Relaxed structures: Ga2AlP2As

One point defect at a time was put into Ga2AlP2As: As-on-Ga antisite (next to 3 As and 1 P); Ga interstitial. The perfect cell has 24 atoms. Its lattice was held, and the atoms relaxed.

A neutral As-on-Ga antisite (next to 3 As and 1 P) in Ga2AlP2As (P3m1), 24-atom cell, relaxed in PBE (VASP):
{"group": "P3m1", "cell": {"a": 7.898, "c": 9.668}, "sites": [["Al", "1b", "1/3", "2/3", 0.0056], ["Al", "3d", 0.3354, 0.1677, 0.9965], ["As", "1a", 0, 0, 0.3236], ["As", "1c", "2/3", "1/3", 0.4143], ["As", "3d", 0.1721, 0.3443, 0.4254], ["Ga", "1c", "2/3", "1/3", 0.6679], ["Ga", "3d", 0.1675, 0.335, 0.681], ["Ga", "3d", 0.5009, 0.0017, 0.325], ["P", "1a", 0, 0, 0.051], ["P", "1b", "1/3", "2/3", 0.7617], ["P", "3d", 0.3378, 0.1689, 0.7514], ["P", "3d", 0.5005, 0.0009, 0.0793]]}

A neutral Ga interstitial in Ga2AlP2As (P3m1), 24-atom cell, relaxed in PBE (VASP):
{"group": "P3m1", "cell": {"a": 7.898, "c": 9.668}, "sites": [["Al", "1b", "1/3", "2/3", 0.0135], ["Al", "3d", 0.3378, 0.1689, 0.9984], ["As", "1c", "2/3", "1/3", 0.4212], ["As", "3d", 0.1698, 0.3396, 0.4148], ["Ga", "1a", 0, 0, 0.3026], ["Ga", "1a", 0, 0, 0.5711], ["Ga", "1c", "2/3", "1/3", 0.6764], ["Ga", "3d", 0.1744, 0.3488, 0.6822], ["Ga", "3d", 0.503, 0.0061, 0.3251], ["P", "1a", 0, 0, 0.0616], ["P", "1b", "1/3", "2/3", 0.7702], ["P", "3d", 0.3383, 0.1691, 0.754], ["P", "3d", 0.5011, 0.0022, 0.08]]}
